HfSn2GeO8 (Cm)

This crystal was derived from HfTi2GeO8 (Cm; itself made from TiO2 by substitution) by replacing Ti by Sn.

PBE: plane-wave DFT (GPAW), gave the structure
HSEsol: hybrid DFT (VASP), at the PBE geometry
SevenNet-0: machine-learned potential, relaxed for itself
rSCAN: meta-GGA DFT (VASP), at the PBE geometry

Computing times, on virtual CPUs of a shared server
Method | k-points | One run
PBE (GPAW) | 7×7×3 | 3.7 min on 8 CPUs
rSCAN (VASP) | 7×7×3 | not given
HSEsol (VASP) | 4×4×2 | not given
SevenNet-0 | n/a | under 1 s on 1 CPU
One run is the wall time to compute the 12-atom cell from scratch, at fixed geometry with those k-points, plus any analysis of its bands, orbitals and charges, which differs between methods.

The crystal is monoclinic (Cm). Its primitive cell in extended XYZ format, in Å:
12
Lattice="5.4869 -1.9868 0.0551 5.4869 1.9868 0.0551 -2.8669 0 7.3353" pbc="T T T"
O -1.655 0 5.666
O 6.269 0 6.702
O 2.278 0 7.232
O 0.526 0 4.372
O -0.215 0 2.058
O 7.457 0 2.967
O 3.385 0 3.48
O 2.007 0 0.872
Sn 0.094 0 0.046
Sn 9.422 0 3.728
Ge 1.584 0 2.783
Hf 0.312 0 6.438

Hf has 6 O at 2.05 to 2.12 Å; Sn has 6 O at 2.04 to 2.21 Å; Ge has 6 O at 1.91 to 2.03 Å.

At 0 K, SevenNet-0 finds no imaginary vibration in a supercell of 48 atoms.

Property | Method and value
Band gap (eV) | PBE gives 1.88, HSEsol gives 3.49, rSCAN gives 2.42
Formation energy (eV/atom) | PBE gives −2.005, SevenNet-0 gives −2.073
Volume per atom (Å³) | PBE gives 13.38, SevenNet-0 gives 13.40
Bulk modulus (GPa) | SevenNet-0 gives 151
Harmonic-mean electron mass (m_e) | PBE gives 0.318, rSCAN gives 0.328

In PBE the gap is indirect; the valence edge is mainly O p. Local-orbital vdW-DF2 in the program SIESTA disagrees on the band gap, giving 0.83 eV.